Relaxed structures: ZrTiN2

Films of ZrTiN2 with (10-10) faces were cut to different thicknesses. Each has the bulk's composition, and bare surfaces. Indices refer to the conventional cell of the ordered crystal (R-3m). On the cubic axes of the simpler crystal in which Ti and Zr aren't told apart, (10-10) is of the type {211}. The in-plane lattice was held at the bulk's, and all atoms relaxed.

The (10-10) surface of ZrTiN2 (R-3m), 3.6 Å film, relaxed in PBE (Quantum ESPRESSO):
16
Lattice="3.1377 0 0 0 15.2994 0 0 0 15.719" pbc="T T F"
N 1.569 9.238 5.838
Ti 0 10.3 6.274
Ti 1.569 5.158 6.858
Zr 1.569 13.878 7.031
N 1.569 11.733 7.126
N 0 6.426 7.27
Zr 1.569 8.115 7.547
N 1.569 0.729 7.605
N 0 9.47 8.114
Zr 0 2.085 8.172
N 1.569 3.773 8.45
N 0 13.766 8.593
Zr 0 11.621 8.688
Ti 0 5.042 8.861
Ti 1.569 15.199 9.445
N 0 0.961 9.881

The (10-10) surface of ZrTiN2 (R-3m), 4.5 Å film, relaxed in PBE (Quantum ESPRESSO):
20
Lattice="3.1377 0 0 0 15.2994 0 0 0 16.6254" pbc="T T F"
N 1.569 1.101 6.602
N 1.569 9.155 6.728
Ti 1.569 5.08 6.832
Zr 1.569 12.796 6.752
Zr 0 2.302 7.051
Ti 0 10.078 7.274
N 0 6.209 7.444
N 0 13.979 7.588
N 1.569 3.784 8.236
Ti 1.569 0 8.313
Zr 1.569 7.65 8.313
N 1.569 11.515 8.39
N 0 1.321 9.037
N 0 9.09 9.181
Ti 0 5.221 9.351
Zr 0 12.998 9.574
Ti 1.569 10.219 9.794
Zr 1.569 2.503 9.874
N 1.569 6.144 9.897
N 1.569 14.199 10.023

The (10-10) surface of ZrTiN2 (R-3m), 5.4 Å film, relaxed in PBE (Quantum ESPRESSO):
24
Lattice="3.1377 0 0 0 15.2994 0 0 0 17.5317" pbc="T T F"
N 1.569 9.31 6.645
Ti 1.569 4.974 6.698
N 1.569 1.123 6.76
Zr 1.569 12.753 6.822
N 0 6.16 7.214
Zr 0 2.307 7.314
Ti 0 10.113 7.417
N 0 13.97 7.648
Zr 1.569 7.625 7.902
N 1.569 3.855 8.264
Ti 1.569 15.265 8.293
N 1.569 11.49 8.44
N 0 8.909 9.091
Ti 0 5.134 9.238
N 0 1.244 9.267
Zr 0 12.774 9.63
N 1.569 6.429 9.883
Ti 1.569 10.287 10.115
Zr 1.569 2.793 10.218
N 1.569 14.239 10.318
Zr 0 7.646 10.709
Ti 0 0.126 10.834
N 0 3.977 10.772
N 0 11.089 10.886
